Relaxed structures: Ga3P2As

Biaxial strain was applied to Ga3P2As in the (001) plane. Positive strain is tensile. Indices refer to the conventional cell of the ordered crystal (Cc). On the cubic axes of the simpler crystal in which P and As aren't told apart, (001) is of the type {111}. The atoms and the rest of the lattice relaxed, so that the only stress is the imposed one.

Ga3P2As (Cc), -1% biaxial strain in the (001) plane, relaxed in PBEsol (VASP):
{"group": "Cc", "cell": {"a": 6.678, "b": 11.569, "c": 6.765, "beta": 109.19}, "sites": [["As", "4a", 0.2075, 0.0843, 0.8739], ["Ga", "4a", 0.0772, 0.0885, 0.494], ["Ga", "4a", 0.0801, 0.2549, 0.0037], ["Ga", "4a", 0.0919, 0.4171, 0.5047], ["P", "4a", 0.2071, 0.417, 0.8738], ["P", "4a", 0.2077, 0.252, 0.3735]]}

Ga3P2As (Cc), -2% biaxial strain in the (001) plane, relaxed in PBEsol (VASP):
{"group": "Cc", "cell": {"a": 6.611, "b": 11.452, "c": 6.786, "beta": 108.92}, "sites": [["As", "4a", 0.2071, 0.0844, 0.8726], ["Ga", "4a", 0.0776, 0.0885, 0.495], ["Ga", "4a", 0.0805, 0.2549, 0.0049], ["Ga", "4a", 0.0922, 0.4171, 0.5059], ["P", "4a", 0.2066, 0.417, 0.8728], ["P", "4a", 0.2075, 0.2521, 0.3725]]}

Ga3P2As (Cc), -3% biaxial strain in the (001) plane, relaxed in PBEsol (VASP):
{"group": "Cc", "cell": {"a": 6.543, "b": 11.336, "c": 6.81, "beta": 108.65}, "sites": [["As", "4a", 0.2067, 0.0845, 0.8712], ["Ga", "4a", 0.0779, 0.0885, 0.4959], ["Ga", "4a", 0.081, 0.255, 0.0063], ["Ga", "4a", 0.0925, 0.417, 0.5072], ["P", "4a", 0.206, 0.4171, 0.8717], ["P", "4a", 0.2074, 0.2522, 0.3715]]}

Ga3P2As (Cc), -3% biaxial strain in the (001) plane, other dimensions held, relaxed in PBEsol (VASP):
{"group": "Cc", "cell": {"a": 6.543, "b": 11.336, "c": 6.722, "beta": 108.91}, "sites": [["As", "4a", 0.207, 0.0844, 0.8723], ["Ga", "4a", 0.0777, 0.0887, 0.495], ["Ga", "4a", 0.0807, 0.2549, 0.0054], ["Ga", "4a", 0.0923, 0.4172, 0.5062], ["P", "4a", 0.2064, 0.417, 0.8725], ["P", "4a", 0.2076, 0.2523, 0.3723]]}
